Monoclinic Al2PAs from first principles

Al2PAs was built from Ga2PAs (C2/m; itself made from GaP by substitution) by replacing Ga by Al.

Structure relaxed by r2SCAN in our DFT code. Also run on that structure: the hybrid HSE06 (our DFT code).

Computing times, on virtual CPUs of a shared AMD EPYC server
Method | k-points | One run
r2SCAN (our DFT code) | 7×7×4 | 59 s on 1 CPU
TM (VASP) | 7×7×4 | not given
TPSSh (VASP) | 4×4×2 | not given
HSE06 (our DFT code) | 4×4×2 | 45 s on 1 CPU
One run is the wall time to compute the 8-atom cell from scratch, at fixed geometry with those k-points, plus any analysis of its bands, orbitals and charges, which differs between methods.

The formation energy's elemental references include orthorhombic P. For the thermal conductivity, force constants were fitted to randomly displaced supercells, with k-meshes of their own, for the phonons' Boltzmann equation with three-phonon, four-phonon and isotope scattering. The crystal is perfect, ordered and at its 0 K volume, and conduction and scattering by electrons are left out. With r2SCAN or PBEsol, half of about 90 measured crystals came within a fifth and nine in ten within a factor of 2, not counting the softest and most anharmonic, for which no value is given. A random alloy can conduct several times less than an ordered one, and tens of times less if its masses differ widely. A learned potential lacks long-range dipole forces, and is typically 10 to 25% from DFT.

The crystal is monoclinic (C2/m). Its primitive cell in JSON:
{"lattice_angstrom": [[6.7526, -1.972, 0.0244], [6.7526, 1.972, 0.0244], [-1.1715, 0.0, 6.7292]], "species": ["P", "P", "Al", "Al", "Al", "Al", "As", "As"], "fractional": [[0.0838, 0.0838, 0.029], [0.9162, 0.9162, 0.971], [0.6508, 0.6508, 0.2055], [0.8462, 0.8462, 0.2702], [0.1538, 0.1538, 0.7298], [0.3492, 0.3492, 0.7945], [0.4078, 0.4078, 0.4699], [0.5921, 0.5921, 0.5301]]}

Band gap (eV): r2SCAN gives 0.68, HSE06 gives 1.02
Formation energy (eV/atom): r2SCAN gives −0.368
Volume per atom (Å³): r2SCAN gives 22.42
Mean lattice thermal conductivity at 300 K (W/(m K)): r2SCAN gives 33.9

The machine-learned potential PET-OMAD-S disagrees on the mean lattice thermal conductivity at 300 K, giving 19.9 W/(m K). PBEsol in our DFT code disagrees on the formation energy, giving −0.229 eV/atom. The tight-binding model GFN1-xTB has no result, as it relaxes the crystal to another structure.

At 0 K, r2SCAN finds no imaginary vibration at the zone centre.